MgCu2SiSe3Te (Cm)

The starting structure is a calculated one from the Open Quantum Materials Database.

Method
We optimised the atoms and lattice with plane-wave HSE06 in our DFT code, keeping the symmetry. We then ran PBEsol+D3(BJ)+SOC (GPAW) on the result. For comparison we relaxed it with r2SCAN (our DFT code) and the hybrid HISS+SOC (our DFT code).

Computing times, on virtual CPUs of a shared AMD EPYC server
Method | k-points | One run
HSE06 (our DFT code) | 5×5×5 | 2.2 min on 4 CPUs
r2SCAN (our DFT code) | 5×5×5 | 2 min on 1 CPU
PBEsol+D3(BJ)+SOC (GPAW) | 5×5×5 | not given
r2SCAN+D3(BJ) (GPAW) | 5×5×5 | not given
HISS+SOC (our DFT code) | 3×3×3 | 3.7 min on 8 CPUs
One run is the wall time to compute the 8-atom cell from scratch, at fixed geometry with those k-points, plus any analysis of its bands, orbitals and charges, which differs between methods. Semilocal runs correct the energies, forces and stresses of HISS+SOC (our DFT code) for a coarse k-mesh, and a single run's time leaves them out.

HISS is a doubly range-separated hybrid on PBE, with exact exchange only at middle range.

Properties
Property | HSE06 | r2SCAN | HISS+SOC | PBEsol+D3(BJ)+SOC
Band gap (eV) | 1.80 | 1.12 | 2.24 | 0.61
Formation energy (eV/atom) | −0.607 | −0.552 | n/a | n/a
Volume per atom (Å³) | 23.60 | 23.30 | 23.40 | n/a
Harmonic-mean electron mass (m_e) | n/a | 0.162 | 0.198 | n/a
Harmonic-mean hole mass (m_e) | n/a | 0.41 | 0.39 | n/a
Highest TO phonon at Γ (cm⁻¹) | 412 | 395 | n/a | n/a

In HSE06 the gap is direct.

Stability
At 0 K, HSE06 finds no imaginary vibration at the zone centre.

Structure
Monoclinic, Cm (No. 8), with a = 8.256 Å, b = 8.195 Å, c = 6.888 Å, β = 125.9°
Mg 2a (0.504, 0, 0.531)
Si 2a (0.020, 0, 0.519)
Cu 4b (0.500, 0.263, 0.001)
Se 2a (0.116, 0, 0.267), 4b (0.137, 0.224, 0.768)
Te 2a (0.646, 0, 0.250)

Mg has 3 Se at 2.59 to 2.62 and 1 Te at 2.79 Å; Cu has 3 Se at 2.45 and 1 Te at 2.57 Å; Si has 3 Se at 2.30 to 2.31 and 1 Te at 2.50 Å.